Crystal record: HfZrGeTiO8 (P2)

HfZrGeTiO8 was modelled from HfZr2TiO8 (C222; itself made from TiO2 by substitution) by replacing 50% of the Zr by Ge in an ordered pattern.

The geometry is from PBE (VASP, 520 eV cutoff) under symmetry constraints. Values from local-orbital LDA+U (SIESTA; U = 3 eV on Ti 3d) and the machine-learned potential MACE-MPA-0 follow a separate relaxation.

Computing times, on virtual CPUs of a shared server
Method | k-points | One run
PBE (VASP) | 5×5×5 | not given
LDA+U (SIESTA) | 5×5×5 | 2.2 min on 4 CPUs
r2SCAN (VASP) | 5×5×5 | not given
MACE-MPA-0 | n/a | under 1 s on 1 CPU
One run is the wall time to compute the 12-atom cell from scratch, at fixed geometry with those k-points, plus any analysis of its bands, orbitals and charges, which differs between methods.

The crystal is monoclinic (P2). Its primitive cell in extended XYZ format, in Å:
12
Lattice="2.755 -5.1278 0 2.7215 5.11 0 0 0 5.4939" pbc="T T T"
O 2.802 -2.131 2.818
O 1.33 0.533 4.171
O 2.675 2.114 2.818
O 4.146 -0.551 4.171
O 2.676 3.024 5.421
O 4.141 0.445 1.334
O 2.801 -3.042 5.421
O 1.336 -0.462 1.334
Ti 0 0 5.463
Ge 1.361 2.555 4.135
Zr 1.378 -2.564 1.338
Hf 2.738 -0.009 2.78

At 0 K, PBE finds no imaginary vibration at the zone centre. Its PBE energy of mixing from HfZr2TiO8 and HfGe2TiO8 in the C222 structure is +13 meV/atom.

Property | Method and value
Band gap (eV) | PBE gives 3.04, LDA+U gives 3.30
Formation energy (eV/atom) | PBE gives −2.875, MACE-MPA-0 gives −3.010
Volume per atom (Å³) | PBE gives 12.83, LDA+U gives 12.36, MACE-MPA-0 gives 12.91
Bulk modulus (GPa) | MACE-MPA-0 gives 168
Harmonic-mean electron mass (m_e) | LDA+U gives 1.091

In PBE the gap is nearly direct; the valence edge is mainly O p; the conduction edge is mainly Ti d.